Relaxed structures: HfTiGe

In HfTiGe, a fraction x of the Ti atoms was replaced by Zr. Every composition used one cell of 9 atoms with 3 of these sites, and the atoms and the lattice relaxed.

Hf3ZrTi2Ge3 (Amm2), relaxed in PBEsol (GPAW):
{"group": "Amm2", "cell": {"a": 3.678, "b": 12.298, "c": 7.178}, "sites": [["Ge", "2a", 0, 0, 0.0126], ["Ge", "4e", 0.5, 0.1695, 0.4951], ["Hf", "2a", 0, 0, 0.4007], ["Hf", "4d", 0, 0.2036, 0.7962], ["Ti", "4e", 0.5, 0.1271, 0.1282], ["Zr", "2b", 0.5, 0, 0.7475]]}

Hf3Zr2TiGe3 (Amm2), relaxed in PBEsol (GPAW):
{"group": "Amm2", "cell": {"a": 3.699, "b": 12.615, "c": 7.228}, "sites": [["Ge", "2a", 0, 0, 0.0166], ["Ge", "4e", 0.5, 0.1643, 0.4944], ["Hf", "2a", 0, 0, 0.5893], ["Hf", "4d", 0, 0.2009, 0.2011], ["Ti", "2b", 0.5, 0, 0.2591], ["Zr", "4e", 0.5, 0.1275, 0.8719]]}

HfZrGe (P-62m), relaxed in PBEsol (GPAW):
{"group": "P-62m", "cell": {"a": 7.366, "c": 3.724}, "sites": [["Ge", "1a", 0, 0, 0], ["Ge", "2d", "1/3", "2/3", 0.5], ["Hf", "3f", 0, 0.5969, 0], ["Zr", "3g", 0, 0.2589, 0.5]]}
